Relaxed structures: HfZrCo6B

Biaxial strain was applied to HfZrCo6B in the (100) plane. Positive strain is tensile. The atoms and the rest of the lattice relaxed, so that the only stress is the imposed one.

HfZrCo6B (P4mm), -1.2% biaxial strain in the (100) plane, spin-polarized, relaxed in PBE (VASP):
{"group": "Pmm2", "cell": {"a": 3.802, "b": 3.885, "c": 7.255}, "sites": [["B", "1d", 0.5, 0.5, 0.003], ["Co", "1b", 0, 0.5, 0.5013], ["Co", "1b", 0, 0.5, 0.996], ["Co", "1c", 0.5, 0, 0.501], ["Co", "1c", 0.5, 0, 0.9963], ["Co", "1d", 0.5, 0.5, 0.2704], ["Co", "1d", 0.5, 0.5, 0.7325], ["Hf", "1a", 0, 0, 0.7416], ["Zr", "1a", 0, 0, 0.2578]]}

HfZrCo6B (P4mm), -2.4% biaxial strain in the (100) plane, spin-polarized, relaxed in PBE (VASP):
{"group": "Pmm2", "cell": {"a": 3.756, "b": 3.922, "c": 7.167}, "sites": [["B", "1d", 0.5, 0.5, 0.0029], ["Co", "1b", 0, 0.5, 0.5015], ["Co", "1b", 0, 0.5, 0.996], ["Co", "1c", 0.5, 0, 0.5008], ["Co", "1c", 0.5, 0, 0.9966], ["Co", "1d", 0.5, 0.5, 0.2718], ["Co", "1d", 0.5, 0.5, 0.7309], ["Hf", "1a", 0, 0, 0.7421], ["Zr", "1a", 0, 0, 0.2574]]}

HfZrCo6B (P4mm), -3.6% biaxial strain in the (100) plane, spin-polarized, relaxed in PBE (VASP):
{"group": "Pmm2", "cell": {"a": 3.71, "b": 3.959, "c": 7.079}, "sites": [["B", "1d", 0.5, 0.5, 0.0029], ["Co", "1b", 0, 0.5, 0.5016], ["Co", "1b", 0, 0.5, 0.996], ["Co", "1c", 0.5, 0, 0.5007], ["Co", "1c", 0.5, 0, 0.9968], ["Co", "1d", 0.5, 0.5, 0.2731], ["Co", "1d", 0.5, 0.5, 0.7296], ["Hf", "1a", 0, 0, 0.7425], ["Zr", "1a", 0, 0, 0.2569]]}

HfZrCo6B (P4mm), -3.6% biaxial strain in the (100) plane, other dimensions held, spin-polarized, relaxed in PBE (VASP):
{"group": "Pmm2", "cell": {"a": 3.71, "b": 3.849, "c": 7.079}, "sites": [["B", "1d", 0.5, 0.5, 0.003], ["Co", "1b", 0, 0.5, 0.5013], ["Co", "1b", 0, 0.5, 0.9962], ["Co", "1c", 0.5, 0, 0.5007], ["Co", "1c", 0.5, 0, 0.9967], ["Co", "1d", 0.5, 0.5, 0.2725], ["Co", "1d", 0.5, 0.5, 0.7303], ["Hf", "1a", 0, 0, 0.7424], ["Zr", "1a", 0, 0, 0.2569]]}
